Relaxed structures: La2Ag3Ni

In La2Ag3Ni, every Ni atom was replaced by Pd or Au. Each began in the structure of La2Ag3Ni, and the atoms and the lattice relaxed within its symmetry.

La2Ag3Ni (Pmm2), relaxed in r2SCAN (our DFT code):
{"group": "Pmm2", "cell": {"a": 3.787, "b": 4.725, "c": 7.886}, "sites": [["Ag", "1c", 0.5, 0, 0.642], ["Ag", "1d", 0.5, 0.5, 0.1653], ["Ag", "1d", 0.5, 0.5, 0.82], ["La", "1a", 0, 0, 0.021], ["La", "1b", 0, 0.5, 0.474], ["Ni", "1c", 0.5, 0, 0.308]]}

La2Ag3Ni (Pmm2), relaxed in PBEsol (our DFT code):
{"group": "Pmm2", "cell": {"a": 3.676, "b": 4.66, "c": 7.868}, "sites": [["Ag", "1c", 0.5, 0, 0.6426], ["Ag", "1d", 0.5, 0.5, 0.1642], ["Ag", "1d", 0.5, 0.5, 0.8207], ["La", "1a", 0, 0, 0.0179], ["La", "1b", 0, 0.5, 0.4739], ["Ni", "1c", 0.5, 0, 0.3108]]}

La2Ag3Ni (Pmm2), relaxed in BEEF-vdW (VASP):
{"group": "Pmm2", "cell": {"a": 3.754, "b": 4.802, "c": 8.138}, "sites": [["Ag", "1c", 0.5, 0, 0.6426], ["Ag", "1d", 0.5, 0.5, 0.1625], ["Ag", "1d", 0.5, 0.5, 0.8202], ["La", "1a", 0, 0, 0.0225], ["La", "1b", 0, 0.5, 0.4711], ["Ni", "1c", 0.5, 0, 0.3112]]}

La2Ag3Ni (Pmm2), relaxed in r2SCAN+rVV10 (our DFT code):
{"group": "Pmm2", "cell": {"a": 3.736, "b": 4.696, "c": 7.876}, "sites": [["Ag", "1c", 0.5, 0, 0.6426], ["Ag", "1d", 0.5, 0.5, 0.1647], ["Ag", "1d", 0.5, 0.5, 0.8204], ["La", "1a", 0, 0, 0.019], ["La", "1b", 0, 0.5, 0.4741], ["Ni", "1c", 0.5, 0, 0.3096]]}

La2Ag3Ni (Pmm2), relaxed in HSE06 (our DFT code):
{"group": "Pmm2", "cell": {"a": 3.814, "b": 4.844, "c": 7.795}, "sites": [["Ag", "1c", 0.5, 0, 0.6434], ["Ag", "1d", 0.5, 0.5, 0.1668], ["Ag", "1d", 0.5, 0.5, 0.8177], ["La", "1a", 0, 0, 0.0262], ["La", "1b", 0, 0.5, 0.4745], ["Ni", "1c", 0.5, 0, 0.3015]]}

La2Ag3Ni (Pmm2), relaxed in vdW-DF-cx (SIESTA):
{"group": "Pmm2", "cell": {"a": 3.665, "b": 4.661, "c": 7.915}, "sites": [["Ag", "1c", 0.5, 0, 0.6429], ["Ag", "1d", 0.5, 0.5, 0.1639], ["Ag", "1d", 0.5, 0.5, 0.8212], ["La", "1a", 0, 0, 0.0166], ["La", "1b", 0, 0.5, 0.4736], ["Ni", "1c", 0.5, 0, 0.312]]}

La2Ag3Pd (Pmm2), unstable to distortion according to a learned potential, relaxed in PBEsol (our DFT code):
{"group": "Pmm2", "cell": {"a": 3.629, "b": 4.71, "c": 8.103}, "sites": [["Ag", "1c", 0.5, 0, 0.6553], ["Ag", "1d", 0.5, 0.5, 0.1531], ["Ag", "1d", 0.5, 0.5, 0.8189], ["La", "1a", 0, 0, 0.0087], ["La", "1b", 0, 0.5, 0.4735], ["Pd", "1c", 0.5, 0, 0.3206]]}

La2Ag3Pd (Pmm2), unstable to distortion according to a learned potential, relaxed in BEEF-vdW (VASP):
{"group": "Pmm2", "cell": {"a": 3.722, "b": 4.843, "c": 8.377}, "sites": [["Ag", "1c", 0.5, 0, 0.6552], ["Ag", "1d", 0.5, 0.5, 0.1527], ["Ag", "1d", 0.5, 0.5, 0.8193], ["La", "1a", 0, 0, 0.011], ["La", "1b", 0, 0.5, 0.4705], ["Pd", "1c", 0.5, 0, 0.3214]]}

La2Ag3Pd (Pmm2), unstable to distortion according to a learned potential, relaxed in r2SCAN+rVV10 (our DFT code):
{"group": "Pmm2", "cell": {"a": 3.694, "b": 4.736, "c": 8.123}, "sites": [["Ag", "1c", 0.5, 0, 0.6557], ["Ag", "1d", 0.5, 0.5, 0.153], ["Ag", "1d", 0.5, 0.5, 0.8185], ["La", "1a", 0, 0, 0.009], ["La", "1b", 0, 0.5, 0.4734], ["Pd", "1c", 0.5, 0, 0.3205]]}

La2Ag3Pd (Pmm2), unstable to distortion according to a learned potential, relaxed in HSE06 (our DFT code):
{"group": "Pmm2", "cell": {"a": 3.799, "b": 4.822, "c": 8.102}, "sites": [["Ag", "1c", 0.5, 0, 0.6557], ["Ag", "1d", 0.5, 0.5, 0.1542], ["Ag", "1d", 0.5, 0.5, 0.8172], ["La", "1a", 0, 0, 0.0135], ["La", "1b", 0, 0.5, 0.4723], ["Pd", "1c", 0.5, 0, 0.3173]]}

La2Ag3Pd (Pmm2), unstable to distortion according to a learned potential, relaxed in vdW-DF-cx (SIESTA):
{"group": "Pmm2", "cell": {"a": 3.625, "b": 4.716, "c": 8.156}, "sites": [["Ag", "1c", 0.5, 0, 0.6548], ["Ag", "1d", 0.5, 0.5, 0.1535], ["Ag", "1d", 0.5, 0.5, 0.8195], ["La", "1a", 0, 0, 0.0074], ["La", "1b", 0, 0.5, 0.4736], ["Pd", "1c", 0.5, 0, 0.3215]]}

La2Ag3Au (Pmm2), relaxed in PBEsol (our DFT code):
{"group": "Pmm2", "cell": {"a": 3.58, "b": 4.752, "c": 8.24}, "sites": [["Ag", "1c", 0.5, 0, 0.6579], ["Ag", "1d", 0.5, 0.5, 0.1518], ["Ag", "1d", 0.5, 0.5, 0.8206], ["Au", "1c", 0.5, 0, 0.323], ["La", "1a", 0, 0, 0.9975], ["La", "1b", 0, 0.5, 0.4795]]}

La2Ag3Au (Pmm2), relaxed in BEEF-vdW (VASP):
{"group": "Pmm2", "cell": {"a": 3.681, "b": 4.907, "c": 8.483}, "sites": [["Ag", "1c", 0.5, 0, 0.6585], ["Ag", "1d", 0.5, 0.5, 0.1513], ["Ag", "1d", 0.5, 0.5, 0.8199], ["Au", "1c", 0.5, 0, 0.3229], ["La", "1a", 0, 0, 0.9992], ["La", "1b", 0, 0.5, 0.4785]]}

La2Ag3Au (Pmm2), relaxed in r2SCAN+rVV10 (our DFT code):
{"group": "Pmm2", "cell": {"a": 3.648, "b": 4.769, "c": 8.274}, "sites": [["Ag", "1c", 0.5, 0, 0.6583], ["Ag", "1d", 0.5, 0.5, 0.1513], ["Ag", "1d", 0.5, 0.5, 0.8204], ["Au", "1c", 0.5, 0, 0.3233], ["La", "1a", 0, 0, 0.9982], ["La", "1b", 0, 0.5, 0.4788]]}

La2Ag3Au (Pmm2), relaxed in HSE06 (our DFT code):
{"group": "Pmm2", "cell": {"a": 3.753, "b": 4.883, "c": 8.202}, "sites": [["Ag", "1c", 0.5, 0, 0.6593], ["Ag", "1d", 0.5, 0.5, 0.1541], ["Ag", "1d", 0.5, 0.5, 0.8184], ["Au", "1c", 0.5, 0, 0.3198], ["La", "1a", 0, 0, 0.0011], ["La", "1b", 0, 0.5, 0.4774]]}

La2Ag3Au (Pmm2), relaxed in vdW-DF-cx (SIESTA):
{"group": "Pmm2", "cell": {"a": 3.548, "b": 4.778, "c": 8.285}, "sites": [["Ag", "1c", 0.5, 0, 0.6585], ["Ag", "1d", 0.5, 0.5, 0.1511], ["Ag", "1d", 0.5, 0.5, 0.8203], ["Au", "1c", 0.5, 0, 0.3234], ["La", "1a", 0, 0, 0.9975], ["La", "1b", 0, 0.5, 0.4794]]}

La2Ag3Pd (Pmm2), held on the lattice of La2Ag3Ni, relaxed in r2SCAN (our DFT code):
{"group": "Pmm2", "cell": {"a": 3.788, "b": 4.726, "c": 7.885}, "sites": [["Ag", "1c", 0.5, 0, 0.6569], ["Ag", "1d", 0.5, 0.5, 0.1549], ["Ag", "1d", 0.5, 0.5, 0.8167], ["La", "1a", 0, 0, 0.0084], ["La", "1b", 0, 0.5, 0.476], ["Pd", "1c", 0.5, 0, 0.3174]]}

La2Ag3Pd (Pmm2), held on the lattice of La2Ag3Ni, relaxed in PBEsol (our DFT code):
{"group": "Pmm2", "cell": {"a": 3.676, "b": 4.66, "c": 7.868}, "sites": [["Ag", "1c", 0.5, 0, 0.6564], ["Ag", "1d", 0.5, 0.5, 0.1544], ["Ag", "1d", 0.5, 0.5, 0.8177], ["La", "1a", 0, 0, 0.0068], ["La", "1b", 0, 0.5, 0.4761], ["Pd", "1c", 0.5, 0, 0.3188]]}

La2Ag3Pd (Pmm2), held on the lattice of La2Ag3Ni, relaxed in BEEF-vdW (VASP):
{"group": "Pmm2", "cell": {"a": 3.754, "b": 4.803, "c": 8.137}, "sites": [["Ag", "1c", 0.5, 0, 0.656], ["Ag", "1d", 0.5, 0.5, 0.1536], ["Ag", "1d", 0.5, 0.5, 0.8177], ["La", "1a", 0, 0, 0.0095], ["La", "1b", 0, 0.5, 0.4744], ["Pd", "1c", 0.5, 0, 0.3191]]}

La2Ag3Pd (Pmm2), held on the lattice of La2Ag3Ni, relaxed in r2SCAN+rVV10 (our DFT code):
{"group": "Pmm2", "cell": {"a": 3.736, "b": 4.696, "c": 7.875}, "sites": [["Ag", "1c", 0.5, 0, 0.6569], ["Ag", "1d", 0.5, 0.5, 0.1545], ["Ag", "1d", 0.5, 0.5, 0.8172], ["La", "1a", 0, 0, 0.0071], ["La", "1b", 0, 0.5, 0.4762], ["Pd", "1c", 0.5, 0, 0.3183]]}

La2Ag3Pd (Pmm2), held on the lattice of La2Ag3Ni, relaxed in HSE06 (our DFT code):
{"group": "Pmm2", "cell": {"a": 3.814, "b": 4.842, "c": 7.8}, "sites": [["Ag", "1c", 0.5, 0, 0.6583], ["Ag", "1d", 0.5, 0.5, 0.1571], ["Ag", "1d", 0.5, 0.5, 0.8144], ["La", "1a", 0, 0, 0.0115], ["La", "1b", 0, 0.5, 0.4764], ["Pd", "1c", 0.5, 0, 0.3125]]}

La2Ag3Pd (Pmm2), held on the lattice of La2Ag3Ni, relaxed in vdW-DF-cx (SIESTA):
{"group": "Pmm2", "cell": {"a": 3.665, "b": 4.661, "c": 7.914}, "sites": [["Ag", "1c", 0.5, 0, 0.6557], ["Ag", "1d", 0.5, 0.5, 0.1547], ["Ag", "1d", 0.5, 0.5, 0.8185], ["La", "1a", 0, 0, 0.0055], ["La", "1b", 0, 0.5, 0.476], ["Pd", "1c", 0.5, 0, 0.3197]]}
